Computed properties of Ta3V3CrGa (R3)

This crystal was modelled from V6CrGa (Pm-3) by replacing 50% of the V by Ta in an ordered pattern.

How was it computed?
r2SCAN: meta-GGA DFT (our DFT code), gave the structure
HSE06: hybrid DFT (our DFT code), relaxed for itself
MACE-MPA-0: machine-learned potential, relaxed for itself

Computing times, on virtual CPUs of a shared AMD EPYC server
Method | k-points | One run
r2SCAN (our DFT code) | 9×9×9 | 3.4 min on 1 CPU
v2-sregTM (VASP) | 9×9×9 | not given
r2SCAN (our DFT code, second run) | 9×9×9 | 2.1 min on 1 CPU
HSE06 (our DFT code) | 7×7×7 | 2 min on 6 CPUs
MACE-MPA-0 | n/a | under 1 s on 1 CPU
One run is the wall time to compute the 8-atom cell from scratch, at fixed geometry with those k-points, plus any analysis of its bands, orbitals and charges, which differs between methods.

The properties listed below are for a state with no moment on Cr. HSE06 tends to make a metal's bands too wide and its moments too large, so a GGA is often nearer to measurement. The density of states is a broadened average over interpolated bands, and can be 20% or more from the value at the Fermi level itself.

What does the calculation predict?
Property | r2SCAN | HSE06 | MACE-MPA-0
Formation energy (eV/atom) | −0.031 | 0.072 | −0.048
Volume per atom (Å³) | 15.00 | 14.92 | 15.12
Bulk modulus (GPa) | 198 | n/a | 151
Density of states within 0.4 eV of E_F (states/eV per atom) | 0.97 | 0.74 | n/a
Shear modulus (GPa) | 79 | n/a | 61
Debye temperature from elasticity (K) | 358 | n/a | 314

It has no band gap in r2SCAN, and the states at the Fermi level are mainly V d, Ta d and Cr d. It has none in HSE06 either.

What is known of its stability?
At 0 K, PBEsol in our DFT code finds no imaginary vibration at the zone centre. Its r2SCAN energy of mixing from V6CrGa and Ta6CrGa in the Pm-3 structure is +50 meV/atom.

Where are the atoms?
The crystal is trigonal (R3). Its primitive cell in extended XYZ format, in Å:
8
Lattice="4.9326 0.0037 0.0037 0.0037 4.9326 0.0037 0.0037 0.0037 4.9326" pbc="T T T"
Ta 1.199 4.93 2.479
Ta 2.479 1.199 4.93
Ta 4.93 2.479 1.199
V 3.728 4.936 2.473
V 2.473 3.728 4.936
V 4.936 2.473 3.728
Cr 4.927 4.927 4.927
Ga 2.497 2.497 2.497